Relaxed structures: Sc3Ga2N5

Films of Sc3Ga2N5 with (100) faces were cut to different thicknesses. Each has the bulk's composition, and bare surfaces. Indices refer to the conventional cell of the ordered crystal (C2/m). On the cubic axes of the simpler crystal in which Sc and Ga aren't told apart, (100) is of the type {211}. The in-plane lattice was held at the bulk's, and all atoms relaxed.

Sc3Ga2N5 (C2/m), relaxed in PBEsol (VASP):
{"group": "C2/m", "cell": {"a": 10.293, "b": 3.109, "c": 7.541, "beta": 119.06}, "sites": [["Ga", "4i", 0.1011, 0.5, 0.8978], ["N", "2a", 0, 0, 0], ["N", "4i", 0.0999, 0.5, 0.3984], ["N", "4i", 0.1989, 0, 0.8097], ["Sc", "2c", 0, 0, 0.5], ["Sc", "4i", 0.1969, 0, 0.2909]]}

The (100) surface of Sc3Ga2N5 (C2/m), 4.5 Å film, relaxed in PBEsol (VASP):
10
Lattice="7.5405 0 0 0 3.1088 0 0 0 16.5801" pbc="T T F"
N 0.182 1.554 6.635
Sc 3.743 1.554 6.754
Ga 0.982 0 7.266
N 4.922 0 7.3
N 2.5 1.554 8.29
Sc 6.27 1.554 8.29
N 0.078 0 9.28
Ga 4.018 0 9.314
Sc 1.256 1.554 9.826
N 4.818 1.554 9.945

The (100) surface of Sc3Ga2N5 (C2/m), 9.0 Å film, relaxed in PBEsol (VASP):
20
Lattice="7.5405 0 0 0 3.1088 0 0 0 21.0786" pbc="T T F"
N 0.49 1.554 6.604
Sc 3.671 1.554 6.767
N 4.892 0 7.263
Ga 1.132 0 7.466
Sc 6.434 1.554 7.996
N 2.625 1.554 8.437
N 7.507 0 9.162
Ga 3.82 0 9.269
N 4.969 1.554 10.048
Sc 1.287 1.554 10.168
Sc 6.212 0 10.911
N 2.53 0 11.031
Ga 3.68 1.554 11.809
N 7.533 1.554 11.916
N 4.875 0 12.642
Sc 1.066 0 13.083
Ga 6.367 1.554 13.613
N 2.608 1.554 13.816
Sc 3.828 0 14.312
N 7.009 0 14.474

The (100) surface of Sc3Ga2N5 (C2/m), 13.5 Å film, relaxed in PBEsol (VASP):
30
Lattice="7.5405 0 0 0 3.1088 0 0 0 25.5771" pbc="T T F"
N 0.487 1.554 6.585
Sc 3.695 1.554 6.768
N 4.913 0 7.258
Ga 1.137 0 7.431
Sc 6.434 1.554 7.982
N 2.634 1.554 8.425
N 7.513 0 9.144
Ga 3.813 0 9.329
Sc 1.276 1.554 10.089
N 4.952 1.554 10.082
Sc 6.199 0 10.931
N 2.557 0 11.028
N 7.507 1.554 11.867
Ga 3.729 1.554 11.952
Sc 1.229 0 12.789
N 5 0 12.789
Ga 6.27 1.554 13.625
N 2.492 1.554 13.71
N 7.442 0 14.549
Sc 3.8 0 14.646
Sc 1.182 1.554 15.488
N 5.047 1.554 15.495
Ga 6.186 0 16.248
N 2.486 0 16.433
N 7.365 1.554 17.152
Sc 3.565 1.554 17.595
Ga 1.321 0 18.146
N 5.086 0 18.319
Sc 6.304 1.554 18.81
N 1.971 1.554 18.992

The (100) surface of Sc3Ga2N5 (C2/m), 18.0 Å film, relaxed in PBEsol (VASP):
40
Lattice="7.5405 0 0 0 3.1088 0 0 0 30.0757" pbc="T T F"
N 0.495 1.554 6.586
Sc 3.703 1.554 6.768
N 4.92 0 7.262
Ga 1.145 0 7.432
Sc 6.444 1.554 7.984
N 2.641 1.554 8.424
N 7.519 0 9.144
Ga 3.822 0 9.323
Sc 1.283 1.554 10.09
N 4.957 1.554 10.086
Sc 6.206 0 10.939
N 2.56 0 11.024
Ga 3.732 1.554 11.929
N 7.516 1.554 11.872
Sc 1.211 0 12.791
N 5.01 0 12.783
N 2.501 1.554 13.694
Ga 6.274 1.554 13.686
Sc 3.792 0 14.564
N 7.427 0 14.573
Sc 1.167 1.554 15.511
N 5.072 1.554 15.503
N 2.457 0 16.381
Ga 6.225 0 16.39
Sc 3.747 1.554 17.285
N 7.489 1.554 17.293
Ga 1.226 0 18.146
N 4.983 0 18.204
N 2.398 1.554 19.051
Sc 6.293 1.554 19.136
N 0.001 0 19.99
Sc 3.676 0 19.986
Ga 1.137 1.554 20.753
N 4.98 1.554 20.931
N 2.317 0 21.652
Sc 6.055 0 22.091
Ga 3.813 1.554 22.644
N 0.039 1.554 22.814
Sc 1.256 0 23.308
N 4.464 0 23.49
